Monoclinic SnPbGe3SiN8 from first principles

SnPbGe3SiN8 was derived from Sn2Ge3SiN8 (Pm; itself made from Ge3N4 by substitution) by replacing 50% of the Sn by Hf in an ordered pattern, then replacing Hf by Pb.

How was it computed?
VASP relaxed the cell in PBE, with PBE PAW potentials (N, Si, Ge_d, Sn_d, Pb_d), a 520 eV cutoff, Gaussian smearing of 0.02 eV. That geometry also served for the hybrid HSE06@PBE (GPAW). A copy was also relaxed with the machine-learned potential PET-OMat-S.

Computing times, on virtual CPUs of a shared server
Method | k-points | One run
PBE (VASP) | 4×8×4 | not given
rSCAN (VASP) | 4×8×4 | not given
HSE06@PBE (GPAW) | 2×5×2 | 4.4 min on 4 CPUs
PET-OMat-S | n/a | under 1 s on 1 CPU
One run is the wall time to compute the 14-atom cell from scratch, at fixed geometry with those k-points, plus any analysis of its bands, orbitals and charges, which differs between methods.

Spin-orbit coupling is left out of the properties listed below, though the crystal holds Pb.

Where are the atoms?
The crystal is monoclinic (Pm). Its primitive cell in extended XYZ format, in Å:
14
Lattice="8.1508 0 0.0471 0 3.2006 0 -3.8643 0 7.329" pbc="T T T"
N 4.227 0 2.559
N 0.148 1.6 5.071
N -2.462 0 4.857
N -1.968 1.6 7.307
N 3.061 1.6 5.07
N 1.381 0 2.929
N -0.971 1.6 2.11
N 1.6 0 6.983
Si 1.595 1.6 6.064
Ge 3.848 0 4.388
Ge -1.666 1.6 5.489
Ge 0.487 1.6 3.242
Pb 2.635 0 1.146
Sn 6.076 0 1.7

What does the calculation predict?
Property | Method and value
Band gap (eV) | PBE gives 0.61, HSE06@PBE gives 1.71
Formation energy (eV/atom) | PBE gives 0.144, PET-OMat-S gives 0.078
Volume per atom (Å³) | PBE gives 13.70, PET-OMat-S gives 13.70
Harmonic-mean electron mass (m_e) | PBE gives 0.219

In PBE the gap is nearly direct; the valence edge is mainly N p.

What is known of its stability?
At 0 K, PET-OMat-S finds it unstable, with imaginary vibration at the zone centre (down to 72i cm⁻¹). In PBE it is unstable against its elements.